Relaxed structures: TiHfTaSe6

In TiHfTaSe6, every Hf atom was replaced by Zr, Mo or Sn. Each began in the structure of TiHfTaSe6, and the atoms and the lattice relaxed within its symmetry.

TiHfTaSe6 (P3m1), relaxed in rVV10 (our DFT code):
{"group": "P3m1", "cell": {"a": 3.639, "c": 18.563}, "sites": [["Hf", "1a", 0, 0, 0.9983], ["Se", "1b", "1/3", "2/3", 0.0877], ["Se", "1b", "1/3", "2/3", 0.4233], ["Se", "1b", "1/3", "2/3", 0.7477], ["Se", "1c", "2/3", "1/3", 0.2488], ["Se", "1c", "2/3", "1/3", 0.5831], ["Se", "1c", "2/3", "1/3", 0.9094], ["Ta", "1a", 0, 0, 0.3361], ["Ti", "1a", 0, 0, 0.6656]]}

TiHfTaSe6 (P3m1), relaxed in LDA (GPAW):
{"group": "P3m1", "cell": {"a": 3.502, "c": 17.785}, "sites": [["Hf", "1a", 0, 0, 0.998], ["Se", "1b", "1/3", "2/3", 0.0908], ["Se", "1b", "1/3", "2/3", 0.4268], ["Se", "1b", "1/3", "2/3", 0.7505], ["Se", "1c", "2/3", "1/3", 0.246], ["Se", "1c", "2/3", "1/3", 0.5803], ["Se", "1c", "2/3", "1/3", 0.9055], ["Ta", "1a", 0, 0, 0.3365], ["Ti", "1a", 0, 0, 0.6656]]}

TiHfTaSe6 (P3m1), relaxed in BEEF-vdW (VASP):
{"group": "P3m1", "cell": {"a": 3.623, "c": 19.862}, "sites": [["Hf", "1a", 0, 0, 0.9983], ["Se", "1b", "1/3", "2/3", 0.0812], ["Se", "1b", "1/3", "2/3", 0.4173], ["Se", "1b", "1/3", "2/3", 0.7421], ["Se", "1c", "2/3", "1/3", 0.255], ["Se", "1c", "2/3", "1/3", 0.5886], ["Se", "1c", "2/3", "1/3", 0.9158], ["Ta", "1a", 0, 0, 0.3362], ["Ti", "1a", 0, 0, 0.6655]]}

TiZrTaSe6 (P3m1), relaxed in rVV10 (our DFT code):
{"group": "P3m1", "cell": {"a": 3.644, "c": 18.547}, "sites": [["Se", "1b", "1/3", "2/3", 0.0891], ["Se", "1b", "1/3", "2/3", 0.4233], ["Se", "1b", "1/3", "2/3", 0.7476], ["Se", "1c", "2/3", "1/3", 0.2488], ["Se", "1c", "2/3", "1/3", 0.5831], ["Se", "1c", "2/3", "1/3", 0.9079], ["Ta", "1a", 0, 0, 0.3361], ["Ti", "1a", 0, 0, 0.6656], ["Zr", "1a", 0, 0, 0.9983]]}

TiZrTaSe6 (P3m1), relaxed in LDA (GPAW):
{"group": "P3m1", "cell": {"a": 3.507, "c": 17.723}, "sites": [["Se", "1b", "1/3", "2/3", 0.0925], ["Se", "1b", "1/3", "2/3", 0.4268], ["Se", "1b", "1/3", "2/3", 0.7508], ["Se", "1c", "2/3", "1/3", 0.2456], ["Se", "1c", "2/3", "1/3", 0.5803], ["Se", "1c", "2/3", "1/3", 0.9038], ["Ta", "1a", 0, 0, 0.3363], ["Ti", "1a", 0, 0, 0.6658], ["Zr", "1a", 0, 0, 0.998]]}

TiZrTaSe6 (P3m1), relaxed in BEEF-vdW (VASP):
{"group": "P3m1", "cell": {"a": 3.629, "c": 19.794}, "sites": [["Se", "1b", "1/3", "2/3", 0.0828], ["Se", "1b", "1/3", "2/3", 0.4172], ["Se", "1b", "1/3", "2/3", 0.7427], ["Se", "1c", "2/3", "1/3", 0.2546], ["Se", "1c", "2/3", "1/3", 0.5889], ["Se", "1c", "2/3", "1/3", 0.9138], ["Ta", "1a", 0, 0, 0.3359], ["Ti", "1a", 0, 0, 0.666], ["Zr", "1a", 0, 0, 0.9981]]}

TiMoTaSe6 (P3m1), unstable to distortion according to a learned potential, relaxed in rVV10 (our DFT code):
{"group": "P3m1", "cell": {"a": 3.502, "c": 18.712}, "sites": [["Mo", "1a", 0, 0, 0.9974], ["Se", "1b", "1/3", "2/3", 0.0852], ["Se", "1b", "1/3", "2/3", 0.4239], ["Se", "1b", "1/3", "2/3", 0.7529], ["Se", "1c", "2/3", "1/3", 0.2443], ["Se", "1c", "2/3", "1/3", 0.5838], ["Se", "1c", "2/3", "1/3", 0.9098], ["Ta", "1a", 0, 0, 0.3342], ["Ti", "1a", 0, 0, 0.6683]]}

TiMoTaSe6 (P3m1), unstable to distortion according to a learned potential, relaxed in LDA (GPAW):
{"group": "P3m1", "cell": {"a": 3.367, "c": 17.975}, "sites": [["Mo", "1a", 0, 0, 0.9967], ["Se", "1b", "1/3", "2/3", 0.0871], ["Se", "1b", "1/3", "2/3", 0.4273], ["Se", "1b", "1/3", "2/3", 0.7563], ["Se", "1c", "2/3", "1/3", 0.2416], ["Se", "1c", "2/3", "1/3", 0.5813], ["Se", "1c", "2/3", "1/3", 0.9064], ["Ta", "1a", 0, 0, 0.3346], ["Ti", "1a", 0, 0, 0.6687]]}

TiMoTaSe6 (P3m1), unstable to distortion according to a learned potential, relaxed in BEEF-vdW (VASP):
{"group": "P3m1", "cell": {"a": 3.474, "c": 19.581}, "sites": [["Mo", "1a", 0, 0, 0.997], ["Se", "1b", "1/3", "2/3", 0.0807], ["Se", "1b", "1/3", "2/3", 0.4201], ["Se", "1b", "1/3", "2/3", 0.7492], ["Se", "1c", "2/3", "1/3", 0.2489], ["Se", "1c", "2/3", "1/3", 0.5876], ["Se", "1c", "2/3", "1/3", 0.9134], ["Ta", "1a", 0, 0, 0.3346], ["Ti", "1a", 0, 0, 0.6684]]}

TiSnTaSe6 (P3m1), relaxed in r2SCAN+rVV10 (our DFT code):
{"group": "P3m1", "cell": {"a": 3.628, "c": 18.571}, "sites": [["Se", "1b", "1/3", "2/3", 0.0875], ["Se", "1b", "1/3", "2/3", 0.4217], ["Se", "1b", "1/3", "2/3", 0.744], ["Se", "1c", "2/3", "1/3", 0.2522], ["Se", "1c", "2/3", "1/3", 0.5837], ["Se", "1c", "2/3", "1/3", 0.9109], ["Sn", "1a", 0, 0, 0.999], ["Ta", "1a", 0, 0, 0.337], ["Ti", "1a", 0, 0, 0.664]]}

TiSnTaSe6 (P3m1), relaxed in LDA (GPAW):
{"group": "P3m1", "cell": {"a": 3.555, "c": 17.788}, "sites": [["Se", "1b", "1/3", "2/3", 0.0918], ["Se", "1b", "1/3", "2/3", 0.4265], ["Se", "1b", "1/3", "2/3", 0.7479], ["Se", "1c", "2/3", "1/3", 0.2483], ["Se", "1c", "2/3", "1/3", 0.58], ["Se", "1c", "2/3", "1/3", 0.9054], ["Sn", "1a", 0, 0, 0.9984], ["Ta", "1a", 0, 0, 0.3375], ["Ti", "1a", 0, 0, 0.6642]]}

TiSnTaSe6 (P3m1), relaxed in BEEF-vdW (VASP):
{"group": "P3m1", "cell": {"a": 3.669, "c": 19.954}, "sites": [["Se", "1b", "1/3", "2/3", 0.0835], ["Se", "1b", "1/3", "2/3", 0.4177], ["Se", "1b", "1/3", "2/3", 0.7379], ["Se", "1c", "2/3", "1/3", 0.2581], ["Se", "1c", "2/3", "1/3", 0.5869], ["Se", "1c", "2/3", "1/3", 0.9159], ["Sn", "1a", 0, 0, 0.9996], ["Ta", "1a", 0, 0, 0.3379], ["Ti", "1a", 0, 0, 0.6625]]}
